Computed properties of In2Ga2AlN5 (C2221)

This crystal was built from In2Ga2AlN5 (Imm2; itself made from InN by substitution) by rearranging the Al and Ga atoms into a pattern of space group C2221.

Method
The geometry is from PBE (VASP, 520 eV cutoff) under symmetry constraints. Single-point runs followed with the hybrid HSE06@PBE (GPAW). Values from the machine-learned potential PET-OMAD-S follow a separate relaxation.

Computing times, on virtual CPUs of a shared server
Method | k-points | One run
PBE (VASP) | 5×5×5 | not given
r2SCAN (VASP) | 5×5×5 | not given
HSE06@PBE (GPAW) | 3×3×3 | 20 min on 6 CPUs
PET-OMAD-S | n/a | under 1 s on 1 CPU
One run is the wall time to compute the 20-atom cell from scratch, at fixed geometry with those k-points, plus any analysis of its bands, orbitals and charges, which differs between methods.

Structure
data_In2Ga2AlN5
_symmetry_space_group_name_H-M 'C2221'
_symmetry_Int_Tables_number 20
_cell_length_a 4.701
_cell_length_b 23.742
_cell_length_c 4.7
_cell_angle_alpha 90
_cell_angle_beta 90
_cell_angle_gamma 90
loop_
_atom_site_label
_atom_site_fract_x
_atom_site_fract_y
_atom_site_fract_z
N1 0.2512 0 0
N2 0.2568 0.3845 0.0063
N3 0.2566 0.2965 0.4933
Al1 0 0.1591 0.75
Ga1 0 0.6594 0.25
Ga2 0 0.25 0.25
In1 0 0.4425 0.25
In2 0 0.0573 0.25

Stability
At 0 K, PET-OMAD-S finds no imaginary vibration in a supercell of 80 atoms.

Properties
Property | PBE | HSE06@PBE | PET-OMAD-S
Band gap (eV) | 0.68 | 1.65 | n/a
Formation energy (eV/atom) | −0.372 | n/a | −0.498
Volume per atom (Å³) | 13.11 | n/a | 12.72
Bulk modulus (GPa) | n/a | n/a | 161

In PBE the gap is direct in this ordered cell; the valence edge is mainly N p; the conduction edge is mainly N s and In s. The tight-binding model GFN1-xTB disagrees on the bulk modulus, giving 90 GPa.